Relaxed structures: Os2O2BrCl3

In Os2O2BrCl3, every Os atom was replaced by Ru, Re or Ir. Each began in the structure of Os2O2BrCl3, and the atoms and the lattice relaxed within its symmetry.

Os2O2BrCl3 (C2), relaxed in r2SCAN+rVV10 (VASP):
{"group": "C2", "cell": {"a": 5.19, "b": 11.254, "c": 5.193, "beta": 91.01}, "sites": [["Br", "2a", 0, 0.4016, 0], ["Cl", "2a", 0, 0.1107, 0], ["Cl", "2b", 0, 0.6063, 0.5], ["Cl", "2b", 0, 0.8877, 0.5], ["O", "2a", 0, 0.7481, 0], ["O", "2b", 0, 0.2481, 0.5], ["Os", "4c", 0.2481, 0.7487, 0.748]]}

Ru2O2BrCl3 (C2), relaxed in rev-vdW-DF2 (VASP):
{"group": "C2", "cell": {"a": 5.14, "b": 11.436, "c": 5.144, "beta": 91.06}, "sites": [["Br", "2a", 0, 0.4017, 0], ["Cl", "2a", 0, 0.1108, 0], ["Cl", "2b", 0, 0.606, 0.5], ["Cl", "2b", 0, 0.8878, 0.5], ["O", "2a", 0, 0.7482, 0], ["O", "2b", 0, 0.2482, 0.5], ["Ru", "4c", 0.2478, 0.7487, 0.7477]]}

Re2O2BrCl3 (C2), relaxed in rev-vdW-DF2 (VASP):
{"group": "C2", "cell": {"a": 5.281, "b": 11.213, "c": 5.284, "beta": 90.08}, "sites": [["Br", "2b", 0, 0.9014, 0.5], ["Cl", "2a", 0, 0.1072, 0], ["Cl", "2a", 0, 0.387, 0], ["Cl", "2b", 0, 0.6112, 0.5], ["O", "2a", 0, 0.748, 0], ["O", "2b", 0, 0.248, 0.5], ["Re", "4c", 0.2478, 0.2486, 0.2478]]}

Ir2O2BrCl3 (C2), unstable to distortion according to a learned potential, relaxed in rev-vdW-DF2 (VASP):
{"group": "C2", "cell": {"a": 5.235, "b": 11.188, "c": 5.239, "beta": 92.06}, "sites": [["Br", "2a", 0, 0.4047, 0], ["Cl", "2a", 0, 0.1094, 0], ["Cl", "2b", 0, 0.6048, 0.5], ["Cl", "2b", 0, 0.8886, 0.5], ["Ir", "4c", 0.2499, 0.7495, 0.7498], ["O", "2a", 0, 0.7467, 0], ["O", "2b", 0, 0.2467, 0.5]]}
